Relaxed structures: FeCoN

Films of FeCoN with (100) faces were cut to different thicknesses. Each has the bulk's composition, and bare surfaces. Indices refer to the conventional cell of the ordered crystal (Pmn21). On the tetragonal axes of the simpler crystal in which Fe and Co aren't told apart, (100) is of the type {001}. The in-plane lattice was held at the bulk's, and all atoms relaxed.

The (100) surface of FeCoN (Pmn21), 4.2 Å film, spin-polarized, relaxed in PBE (GPAW):
9
Lattice="4.3404 0 0 0 4.6342 0 0 0 15.8035" pbc="T T F"
N 3.252 2.343 6.447
Fe 4.238 0.797 6.663
Co 2.281 3.849 6.688
Co 2.195 1.589 7.902
Fe 4.283 2.996 7.902
N 1.093 4.608 7.902
Fe 4.238 0.797 9.141
Co 2.281 3.849 9.116
N 3.252 2.343 9.357

The (100) surface of FeCoN (Pmn21), 5.6 Å film, spin-polarized, relaxed in PBE (GPAW):
12
Lattice="4.3404 0 0 0 4.6342 0 0 0 17.2053" pbc="T T F"
N 3.255 2.35 6.493
Fe 4.227 0.802 6.659
Co 2.355 3.87 6.729
N 1.099 4.606 7.812
Co 2.207 1.541 7.876
Fe 4.321 3.051 7.923
Fe 0.019 0.734 9.282
Co 2.133 3.858 9.329
N 3.241 2.289 9.393
Co 1.985 1.553 10.476
Fe 0.113 3.119 10.546
N 1.085 0.033 10.712

The (100) surface of FeCoN (Pmn21), 7.0 Å film, spin-polarized, relaxed in PBE (GPAW):
15
Lattice="4.3404 0 0 0 4.6342 0 0 0 18.6071" pbc="T T F"
N 3.238 2.367 6.471
Fe 4.219 0.804 6.662
Co 2.333 3.888 6.715
Co 2.193 1.545 7.857
Fe 4.306 3.037 7.89
N 1.081 4.604 7.854
Fe 0.071 0.816 9.304
N 3.235 2.295 9.304
Co 2.085 3.789 9.304
Co 2.193 1.545 10.75
Fe 4.306 3.037 10.717
N 1.081 4.604 10.753
Fe 4.219 0.804 11.945
Co 2.333 3.888 11.892
N 3.238 2.367 12.136
